Relaxed structures: ScZrP2

In ScZrP2, every Zr atom was replaced by Ti, Nb or Ta. Each began in the structure of ScZrP2, and the atoms and the lattice relaxed within its symmetry.

ScZrP2 (R-3m), relaxed in r2SCAN+SOC (our DFT code):
{"group": "R-3m", "cell": {"a": 3.739, "c": 18.412}, "sites": [["P", "6c", 0, 0, 0.2504], ["Sc", "3a", 0, 0, 0], ["Zr", "3b", 0, 0, 0.5]]}

ScZrP2 (R-3m), relaxed in optB88-vdW (CP2K):
{"group": "R-3m", "cell": {"a": 3.745, "c": 18.448}, "sites": [["P", "6c", 0, 0, 0.2509], ["Sc", "3a", 0, 0, 0], ["Zr", "3b", 0, 0, 0.5]]}

ScTiP2 (R-3m), relaxed in r2SCAN (our DFT code):
{"group": "R-3m", "cell": {"a": 3.622, "c": 17.91}, "sites": [["P", "6c", 0, 0, 0.2452], ["Sc", "3a", 0, 0, 0], ["Ti", "3b", 0, 0, 0.5]]}

ScTiP2 (R-3m), relaxed in TM (VASP):
{"group": "R-3m", "cell": {"a": 3.6, "c": 17.82}, "sites": [["P", "6c", 0, 0, 0.2452], ["Sc", "3a", 0, 0, 0], ["Ti", "3b", 0, 0, 0.5]]}

ScTiP2 (R-3m), relaxed in r2SCAN+SOC (our DFT code):
{"group": "R-3m", "cell": {"a": 3.622, "c": 17.909}, "sites": [["P", "6c", 0, 0, 0.2452], ["Sc", "3a", 0, 0, 0], ["Ti", "3b", 0, 0, 0.5]]}

ScTiP2 (R-3m), relaxed in HSE06 (our DFT code):
{"group": "R-3m", "cell": {"a": 3.601, "c": 17.823}, "sites": [["P", "6c", 0, 0, 0.2449], ["Sc", "3a", 0, 0, 0], ["Ti", "3b", 0, 0, 0.5]]}

ScNbP2 (R-3m), unstable to distortion according to a learned potential, relaxed in PBEsol (our DFT code):
{"group": "R-3m", "cell": {"a": 3.586, "c": 17.977}, "sites": [["Nb", "3b", 0, 0, 0.5], ["P", "6c", 0, 0, 0.2478], ["Sc", "3a", 0, 0, 0]]}

ScNbP2 (R-3m), unstable to distortion according to a learned potential, relaxed in TM (VASP):
{"group": "R-3m", "cell": {"a": 3.601, "c": 18.071}, "sites": [["Nb", "3b", 0, 0, 0.5], ["P", "6c", 0, 0, 0.2476], ["Sc", "3a", 0, 0, 0]]}

ScNbP2 (R-3m), unstable to distortion according to a learned potential, relaxed in r2SCAN+SOC (our DFT code):
{"group": "R-3m", "cell": {"a": 3.627, "c": 18.15}, "sites": [["Nb", "3b", 0, 0, 0.5], ["P", "6c", 0, 0, 0.2474], ["Sc", "3a", 0, 0, 0]]}

ScNbP2 (R-3m), unstable to distortion according to a learned potential, relaxed in HSE06 (our DFT code):
{"group": "R-3m", "cell": {"a": 3.598, "c": 18.131}, "sites": [["Nb", "3b", 0, 0, 0.5], ["P", "6c", 0, 0, 0.2474], ["Sc", "3a", 0, 0, 0]]}

ScTaP2 (R-3m), unstable to distortion according to a learned potential, relaxed in r2SCAN+SOC (our DFT code):
{"group": "R-3m", "cell": {"a": 3.624, "c": 18.028}, "sites": [["P", "6c", 0, 0, 0.2466], ["Sc", "3a", 0, 0, 0], ["Ta", "3b", 0, 0, 0.5]]}

ScTaP2 (R-3m), unstable to distortion according to a learned potential, relaxed in HSE06 (our DFT code):
{"group": "R-3m", "cell": {"a": 3.607, "c": 18.002}, "sites": [["P", "6c", 0, 0, 0.2468], ["Sc", "3a", 0, 0, 0], ["Ta", "3b", 0, 0, 0.5]]}

ScTaP2 (R-3m), unstable to distortion according to a learned potential, relaxed in optB88-vdW (CP2K):
{"group": "R-3m", "cell": {"a": 3.634, "c": 18.065}, "sites": [["P", "6c", 0, 0, 0.2471], ["Sc", "3a", 0, 0, 0], ["Ta", "3b", 0, 0, 0.5]]}

ScNbP2 (R-3m), held on the lattice of ScZrP2, relaxed in r2SCAN (our DFT code):
{"group": "R-3m", "cell": {"a": 3.739, "c": 18.413}, "sites": [["Nb", "3b", 0, 0, 0.5], ["P", "6c", 0, 0, 0.2466], ["Sc", "3a", 0, 0, 0]]}

ScNbP2 (R-3m), held on the lattice of ScZrP2, relaxed in PBEsol (our DFT code):
{"group": "R-3m", "cell": {"a": 3.695, "c": 18.204}, "sites": [["Nb", "3b", 0, 0, 0.5], ["P", "6c", 0, 0, 0.2469], ["Sc", "3a", 0, 0, 0]]}

ScNbP2 (R-3m), held on the lattice of ScZrP2, relaxed in TM (VASP):
{"group": "R-3m", "cell": {"a": 3.715, "c": 18.303}, "sites": [["Nb", "3b", 0, 0, 0.5], ["P", "6c", 0, 0, 0.2468], ["Sc", "3a", 0, 0, 0]]}

ScNbP2 (R-3m), held on the lattice of ScZrP2, relaxed in r2SCAN+SOC (our DFT code):
{"group": "R-3m", "cell": {"a": 3.739, "c": 18.412}, "sites": [["Nb", "3b", 0, 0, 0.5], ["P", "6c", 0, 0, 0.2466], ["Sc", "3a", 0, 0, 0]]}

ScNbP2 (R-3m), held on the lattice of ScZrP2, relaxed in HSE06 (our DFT code):
{"group": "R-3m", "cell": {"a": 3.722, "c": 18.34}, "sites": [["Nb", "3b", 0, 0, 0.5], ["P", "6c", 0, 0, 0.2465], ["Sc", "3a", 0, 0, 0]]}
